Relaxed structures: Cd4S3Se

One point defect at a time was put into Cd4S3Se: Se-on-S antisite (site 2 of 3); S vacancy (site 3 of 3). The perfect cell has 32 atoms. Its lattice was held, and the atoms relaxed.

A neutral Se-on-S antisite (site 2 of 3) in Cd4S3Se (P3m1), 32-atom cell, relaxed in PBEsol (VASP):
{"group": "P3m1", "cell": {"a": 8.345, "c": 13.605}, "sites": [["Cd", "1a", 0, 0, 0.0024], ["Cd", "1a", 0, 0, 0.4891], ["Cd", "1c", "2/3", "1/3", 0.2549], ["Cd", "1c", "2/3", "1/3", 0.7585], ["Cd", "3d", 0.0007, 0.5004, 0.493], ["Cd", "3d", 0.0086, 0.5043, 0.9998], ["Cd", "3d", 0.166, 0.3321, 0.7568], ["Cd", "3d", 0.1671, 0.3343, 0.2474], ["S", "1a", 0, 0, 0.3042], ["S", "1a", 0, 0, 0.8165], ["S", "3d", 0.0014, 0.5007, 0.8143], ["S", "3d", 0.0022, 0.5011, 0.3078], ["S", "3d", 0.1664, 0.3328, 0.0614], ["Se", "1c", "2/3", "1/3", 0.0622], ["Se", "1c", "2/3", "1/3", 0.5644], ["Se", "3d", 0.1657, 0.3315, 0.5635]]}

A neutral S vacancy (site 3 of 3) in Cd4S3Se (P3m1), 32-atom cell, relaxed in PBEsol (VASP):
31
Lattice="4.1723 -7.2267 0 -8.3447 0 0 0 0 -13.6046" pbc="T T T"
S 2.123 -5.988 -11.157
S -2.114 -6.001 -11.068
S -4.179 -2.425 -11.068
S -0.008 -2.401 -11.12
Cd 0.025 -7.2 -10.343
Cd -2.064 -3.588 -10.184
Cd 2.056 -3.601 -10.222
Cd -0.015 -0.013 -10.222
Se 0.049 -7.186 -7.698
Se -6.305 -3.53 -7.559
Se -8.307 -0.063 -7.559
Se -1.798 -3.434 -7.509
Cd -2.057 -5.915 -6.79
Cd -4.076 -2.418 -6.79
Cd 2.129 -5.984 -6.652
Cd 0.238 -2.259 -5.981
S -2.07 -6.105 -4.223
S -4.247 -2.334 -4.223
S 2.181 -5.955 -4.119
Cd 1.77 -3.336 -3.618
Cd 0.071 -0.393 -3.618
Cd 0.1 -7.156 -3.349
Cd -2.672 -3.939 -3.218
S 2.005 -3.592 -1.017
S -0.033 -0.062 -1.017
S -2.167 -3.647 -0.804
S -4.206 -0.007 -0.81
Cd 2.097 -6.003 -0.127
Cd -2.169 -6.088 -0.013
Cd -4.282 -2.428 -0.013
Cd -0.027 -2.411 -0.045
